NbN2F4 (P-1)

This crystal was derived from VN2F4 (P-1) by replacing V by Nb.

The geometry is from rVV10 (our DFT code, 420 eV cutoff) under symmetry constraints. Values from the hybrid HSE06+D3(BJ) (our DFT code) and r2SCAN+D3(BJ) (our DFT code) follow a separate relaxation.

Computing times, on virtual CPUs of a shared AMD EPYC server
Method | k-points | One run
rVV10 (our DFT code) | 13×8×5 | 77 s on 1 CPU
r2SCAN+D3(BJ) (our DFT code) | 13×8×5 | 46 s on 1 CPU
HSE06+D3(BJ) (our DFT code) | 12×8×5 | 2.5 min on 6 CPUs
RPA@r2SCAN (VASP) | n/a | not given
PBEsol+DMFT (w2dynamics) | 10×8×6 | not given
One run is the wall time to compute the 7-atom cell from scratch, at fixed geometry with those k-points, plus any analysis of its bands, orbitals and charges, which differs between methods. The RPA's time for a cell covers about twenty starts of its program, on the primitive cell and several k-meshes, which count as one run. DMFT's k-points and times are for primitive cells, which can have fewer atoms, and one run covers its bands and all the iterations of its loop.

A machine-learned potential finds that this structure, once disturbed, distorts and gains at least 33 meV per atom. HSE06+D3(BJ) (our DFT code): In tests on layered crystals, this functional made a layer's own lattice about 1% too small, and put the layers about 3% too close. HSE06+D3(BJ) tends to make a metal's bands too wide and its moments too large, so a GGA is often nearer to measurement. The density of states is a broadened average over interpolated bands, and can be 20% or more from the value at the Fermi level itself. The geometry comes from the rVV10 functional, which tends to make lattice constants too large, by up to about 3%.

Formation energy (eV/atom): rVV10 gives −2.103, HSE06+D3(BJ) gives −2.016, r2SCAN+D3(BJ) gives −2.169
Volume per atom (Å³): rVV10 gives 16.65, HSE06+D3(BJ) gives 17.15, r2SCAN+D3(BJ) gives 16.59
Bulk modulus (GPa): rVV10 gives 17, r2SCAN+D3(BJ) gives 17
Density of states at E_F (states/eV per atom): rVV10 gives 0.56, HSE06+D3(BJ) gives 0.21, r2SCAN+D3(BJ) gives 0.48
Shear modulus (GPa): rVV10 gives 8, r2SCAN+D3(BJ) gives 9
Highest phonon at Γ (cm⁻¹): rVV10 gives 2317, HSE06+D3(BJ) gives 2476, r2SCAN+D3(BJ) gives 2418

It has no band gap in rVV10, and the states at the Fermi level are mainly Nb d. It has none in HSE06+D3(BJ) either. Dynamical mean-field theory (PBEsol+DMFT in w2dynamics; U = 3.1 eV and J = 0.48 eV on Nb d; a static U of 12 eV on F p and 6 eV on N p) describes the paramagnet at 600 K. Such results depend on U and J, and a gap is typically 0.6 eV off. The paramagnet is an insulator, whose states are 92% Nb d just below the gap and 86% just above. It has a gap of about 1.1 eV and unscreened d moments of up to 1.0 μB.

At 0 K, rVV10 finds no imaginary vibration at the zone centre. The RPA's numerical error is about 5 meV per atom in a crystal with a clear gap and 15 in one without (40 in a magnetic metal), or at times three times that, so it doesn't resolve smaller differences. In RPA@r2SCAN (VASP), at the rVV10 geometry and so with some strain energy, this crystal's formation energy from the elements is −2.047 eV/atom.

The crystal is triclinic, P-1 (No. 2), with a = 3.457 Å, b = 4.542 Å, c = 7.439 Å, α = 86.3°, β = 89.3°, γ = 89.8°. Its sites are N 2i (0.516, 0.379, 0.511); F 2i (0.003, 0.344, 0.843), 2i (0.496, 0.143, 0.127); Nb 1a (0, 0, 0).